Relaxed structures: Mg4CdZnO6

In Mg4CdZnO6, every Cd atom was replaced by Sn or Hg. Each began in the structure of Mg4CdZnO6, and the atoms and the lattice relaxed within its symmetry.

Mg4CdZnO6 (P-3m1), relaxed in r2SCAN (VASP):
{"group": "P-3m1", "cell": {"a": 3.033, "c": 15.024}, "sites": [["Cd", "1b", 0, 0, 0.5], ["Mg", "2d", "1/3", "2/3", 0.3215], ["Mg", "2d", "1/3", "2/3", 0.8388], ["O", "2c", 0, 0, 0.2413], ["O", "2d", "1/3", "2/3", 0.0831], ["O", "2d", "1/3", "2/3", 0.6018], ["Zn", "1a", 0, 0, 0]]}

Mg4CdZnO6 (P-3m1), relaxed in LDA (GPAW):
{"group": "P-3m1", "cell": {"a": 3.0, "c": 14.829}, "sites": [["Cd", "1b", 0, 0, 0.5], ["Mg", "2d", "1/3", "2/3", 0.3219], ["Mg", "2d", "1/3", "2/3", 0.8393], ["O", "2c", 0, 0, 0.2412], ["O", "2d", "1/3", "2/3", 0.0819], ["O", "2d", "1/3", "2/3", 0.6009], ["Zn", "1a", 0, 0, 0]]}

Mg4CdZnO6 (P-3m1), relaxed in vdW-DF3-opt2 (Quantum ESPRESSO):
{"group": "P-3m1", "cell": {"a": 3.05, "c": 15.097}, "sites": [["Cd", "1b", 0, 0, 0.5], ["Mg", "2d", "1/3", "2/3", 0.3218], ["Mg", "2d", "1/3", "2/3", 0.8388], ["O", "2c", 0, 0, 0.2413], ["O", "2d", "1/3", "2/3", 0.083], ["O", "2d", "1/3", "2/3", 0.6017], ["Zn", "1a", 0, 0, 0]]}

Mg4CdZnO6 (P-3m1), relaxed in HSE06 (VASP):
{"group": "P-3m1", "cell": {"a": 3.036, "c": 15.021}, "sites": [["Cd", "1b", 0, 0, 0.5], ["Mg", "2d", "1/3", "2/3", 0.3219], ["Mg", "2d", "1/3", "2/3", 0.8384], ["O", "2c", 0, 0, 0.2417], ["O", "2d", "1/3", "2/3", 0.0831], ["O", "2d", "1/3", "2/3", 0.6009], ["Zn", "1a", 0, 0, 0]]}

Mg4CdZnO6 (P-3m1), relaxed in AM05 (SIESTA):
{"group": "P-3m1", "cell": {"a": 3.057, "c": 15.082}, "sites": [["Cd", "1b", 0, 0, 0.5], ["Mg", "2d", "1/3", "2/3", 0.3225], ["Mg", "2d", "1/3", "2/3", 0.8396], ["O", "2c", 0, 0, 0.2413], ["O", "2d", "1/3", "2/3", 0.0817], ["O", "2d", "1/3", "2/3", 0.6002], ["Zn", "1a", 0, 0, 0]]}

Mg4SnZnO6 (P-3m1), unstable to distortion according to a learned potential, relaxed in PBEsol (VASP):
{"group": "P-3m1", "cell": {"a": 3.048, "c": 15.466}, "sites": [["Mg", "2d", "1/3", "2/3", 0.3122], ["Mg", "2d", "1/3", "2/3", 0.8439], ["O", "2c", 0, 0, 0.234], ["O", "2d", "1/3", "2/3", 0.0802], ["O", "2d", "1/3", "2/3", 0.6139], ["Sn", "1b", 0, 0, 0.5], ["Zn", "1a", 0, 0, 0]]}

Mg4SnZnO6 (P-3m1), unstable to distortion according to a learned potential, relaxed in vdW-DF3-opt2 (Quantum ESPRESSO):
{"group": "P-3m1", "cell": {"a": 3.065, "c": 15.537}, "sites": [["Mg", "2d", "1/3", "2/3", 0.3122], ["Mg", "2d", "1/3", "2/3", 0.8437], ["O", "2c", 0, 0, 0.2341], ["O", "2d", "1/3", "2/3", 0.0805], ["O", "2d", "1/3", "2/3", 0.6141], ["Sn", "1b", 0, 0, 0.5], ["Zn", "1a", 0, 0, 0]]}

Mg4SnZnO6 (P-3m1), unstable to distortion according to a learned potential, relaxed in HSE06 (VASP):
{"group": "P-3m1", "cell": {"a": 3.044, "c": 15.475}, "sites": [["Mg", "2d", "1/3", "2/3", 0.3121], ["Mg", "2d", "1/3", "2/3", 0.8434], ["O", "2c", 0, 0, 0.2343], ["O", "2d", "1/3", "2/3", 0.0806], ["O", "2d", "1/3", "2/3", 0.6134], ["Sn", "1b", 0, 0, 0.5], ["Zn", "1a", 0, 0, 0]]}

Mg4SnZnO6 (P-3m1), unstable to distortion according to a learned potential, relaxed in AM05 (SIESTA):
{"group": "P-3m1", "cell": {"a": 3.07, "c": 15.535}, "sites": [["Mg", "2d", "1/3", "2/3", 0.3124], ["Mg", "2d", "1/3", "2/3", 0.8446], ["O", "2c", 0, 0, 0.2338], ["O", "2d", "1/3", "2/3", 0.0791], ["O", "2d", "1/3", "2/3", 0.6134], ["Sn", "1b", 0, 0, 0.5], ["Zn", "1a", 0, 0, 0]]}

Mg4HgZnO6 (P-3m1), unstable to distortion according to a learned potential, relaxed in PBEsol (VASP):
{"group": "P-3m1", "cell": {"a": 3.043, "c": 15.25}, "sites": [["Hg", "1b", 0, 0, 0.5], ["Mg", "2d", "1/3", "2/3", 0.3171], ["Mg", "2d", "1/3", "2/3", 0.8415], ["O", "2c", 0, 0, 0.2375], ["O", "2d", "1/3", "2/3", 0.0814], ["O", "2d", "1/3", "2/3", 0.6094], ["Zn", "1a", 0, 0, 0]]}

Mg4HgZnO6 (P-3m1), unstable to distortion according to a learned potential, relaxed in LDA (GPAW):
{"group": "P-3m1", "cell": {"a": 3.006, "c": 15.075}, "sites": [["Hg", "1b", 0, 0, 0.5], ["Mg", "2d", "1/3", "2/3", 0.3166], ["Mg", "2d", "1/3", "2/3", 0.8421], ["O", "2c", 0, 0, 0.237], ["O", "2d", "1/3", "2/3", 0.0805], ["O", "2d", "1/3", "2/3", 0.6095], ["Zn", "1a", 0, 0, 0]]}

Mg4HgZnO6 (P-3m1), unstable to distortion according to a learned potential, relaxed in vdW-DF3-opt2 (Quantum ESPRESSO):
{"group": "P-3m1", "cell": {"a": 3.056, "c": 15.347}, "sites": [["Hg", "1b", 0, 0, 0.5], ["Mg", "2d", "1/3", "2/3", 0.3168], ["Mg", "2d", "1/3", "2/3", 0.8415], ["O", "2c", 0, 0, 0.2373], ["O", "2d", "1/3", "2/3", 0.0816], ["O", "2d", "1/3", "2/3", 0.6101], ["Zn", "1a", 0, 0, 0]]}

Mg4HgZnO6 (P-3m1), unstable to distortion according to a learned potential, relaxed in HSE06 (VASP):
{"group": "P-3m1", "cell": {"a": 3.041, "c": 15.229}, "sites": [["Hg", "1b", 0, 0, 0.5], ["Mg", "2d", "1/3", "2/3", 0.3174], ["Mg", "2d", "1/3", "2/3", 0.8408], ["O", "2c", 0, 0, 0.2381], ["O", "2d", "1/3", "2/3", 0.0819], ["O", "2d", "1/3", "2/3", 0.6082], ["Zn", "1a", 0, 0, 0]]}

Mg4HgZnO6 (P-3m1), unstable to distortion according to a learned potential, relaxed in AM05 (SIESTA):
{"group": "P-3m1", "cell": {"a": 3.058, "c": 15.268}, "sites": [["Hg", "1b", 0, 0, 0.5], ["Mg", "2d", "1/3", "2/3", 0.3186], ["Mg", "2d", "1/3", "2/3", 0.8416], ["O", "2c", 0, 0, 0.2382], ["O", "2d", "1/3", "2/3", 0.0807], ["O", "2d", "1/3", "2/3", 0.6074], ["Zn", "1a", 0, 0, 0]]}
